Relaxed structures: NiAu4Cu2

One point defect at a time was put into NiAu4Cu2: Ni vacancy; Au-on-Ni antisite. The perfect cell has 28 atoms. Its lattice was held, and the atoms relaxed.

NiAu4Cu2 (I4/mmm), relaxed in PBEsol:
{"group": "I4/mmm", "cell": {"a": 5.568, "c": 6.973}, "sites": [["Au", "8f", 0.25, 0.25, 0.25], ["Cu", "4c", 0, 0.5, 0], ["Ni", "2a", 0, 0, 0]]}

A neutral Ni vacancy in NiAu4Cu2 (I4/mmm), 28-atom cell, relaxed in r2SCAN:
{"group": "I4/mmm", "cell": {"a": 7.94, "c": 14.011}, "sites": [["Au", "16n", 0, 0.2471, 0.1214], ["Au", "16n", 0, 0.2512, 0.3741], ["Cu", "8f", 0.25, 0.25, 0.25], ["Cu", "8h", 0.2461, 0.2461, 0.5], ["Ni", "2b", 0, 0, 0.5], ["Ni", "4d", 0, 0.5, 0.25]]}

A neutral Ni vacancy in NiAu4Cu2 (I4/mmm), 28-atom cell, relaxed in PBEsol:
{"group": "I4/mmm", "cell": {"a": 7.875, "c": 13.946}, "sites": [["Au", "16n", 0, 0.2472, 0.121], ["Au", "16n", 0, 0.251, 0.374], ["Cu", "8f", 0.25, 0.25, 0.25], ["Cu", "8h", 0.2458, 0.2458, 0.5], ["Ni", "2b", 0, 0, 0.5], ["Ni", "4d", 0, 0.5, 0.25]]}

A neutral Au-on-Ni antisite in NiAu4Cu2 (I4/mmm), 28-atom cell, relaxed in r2SCAN:
{"group": "I4/mmm", "cell": {"a": 7.94, "c": 14.011}, "sites": [["Au", "2a", 0, 0, 0], ["Au", "16n", 0, 0.248, 0.3749], ["Au", "16n", 0, 0.2563, 0.1295], ["Cu", "8f", 0.25, 0.25, 0.25], ["Cu", "8h", 0.2484, 0.2484, 0.5], ["Ni", "2b", 0, 0, 0.5], ["Ni", "4d", 0, 0.5, 0.25]]}

A neutral Au-on-Ni antisite in NiAu4Cu2 (I4/mmm), 28-atom cell, relaxed in PBEsol:
{"group": "I4/mmm", "cell": {"a": 7.875, "c": 13.946}, "sites": [["Au", "2a", 0, 0, 0], ["Au", "16n", 0, 0.248, 0.3747], ["Au", "16n", 0, 0.256, 0.1292], ["Cu", "8f", 0.25, 0.25, 0.25], ["Cu", "8h", 0.2484, 0.2484, 0.5], ["Ni", "2b", 0, 0, 0.5], ["Ni", "4d", 0, 0.5, 0.25]]}
